Crystal record: WRu6Ti5 (Cmmm)

WRu6Ti5 was derived from WRu6Al5 (Cmmm) by replacing Al by Ti.

How was it computed?
Structure relaxed by r2SCAN in our DFT code. Relaxed separately: the hybrid HSE06 (our DFT code), PBEsol (our DFT code) and the machine-learned potential PET-OMat-S.

Computing times, on virtual CPUs of a shared AMD EPYC server
Method | k-points | One run
r2SCAN (our DFT code) | 8×8×5 | 94 s on 1 CPU
PBEsol (our DFT code) | 8×8×5 | 60 s on 1 CPU
MS-PBEl (VASP) | 8×8×5 | not given
r2SCAN+SOC (our DFT code) | 8×8×5 | 71 s on 4 CPUs
HSE06 (our DFT code) | 8×8×5 | 53 s on 12 CPUs
HSEsol (our DFT code) | 8×8×5 | 49 s on 12 CPUs
PET-OMat-S | n/a | under 1 s on 1 CPU
One run is the wall time to compute the 12-atom cell from scratch, at fixed geometry with those k-points, plus any analysis of its bands, orbitals and charges, which differs between methods.

HSE06 tends to make a metal's bands too wide and its moments too large, so a GGA is often nearer to measurement. The density of states is a broadened average over interpolated bands, and can be 20% or more from the value at the Fermi level itself.

Where are the atoms?
The crystal is orthorhombic (Cmmm). Its primitive cell in POSCAR format:
WRu6Ti5
1.0
2.1712 -6.5119 0
2.1712 6.5119 0
0 0 6.1389
Ti Ru W
5 6 1
Direct
0 0 0.5
0.6664 0.3336 0
0.3336 0.6664 0
0.6665 0.3335 0.5
0.3335 0.6665 0.5
0.5 0.5 0.2518
0.5 0.5 0.7482
0.8334 0.1666 0.2509
0.1666 0.8334 0.7491
0.1666 0.8334 0.2509
0.8334 0.1666 0.7491
0 0 0

What is known of its stability?
At 0 K, PBEsol finds no imaginary vibration at the zone centre.

What does the calculation predict?
Property | r2SCAN | HSE06 | PBEsol | PET-OMat-S
Formation energy (eV/atom) | −0.660 | −0.793 | −0.585 | −0.576
Volume per atom (Å³) | 14.47 | 14.29 | 14.21 | 14.69
Bulk modulus (GPa) | 244 | n/a | 248 | 218
Density of states within 0.4 eV of E_F (states/eV per atom) | 0.67 | 0.36 | 0.76 | n/a
Shear modulus (GPa) | 116 | n/a | 112 | 99
Debye temperature from elasticity (K) | 468 | n/a | 458 | 434
Highest phonon at Γ (cm⁻¹) | n/a | n/a | 327 | 315

It has no band gap in r2SCAN, and the states at the Fermi level are mainly Ti d and Ru d. It has none in HSE06 or HSEsol either.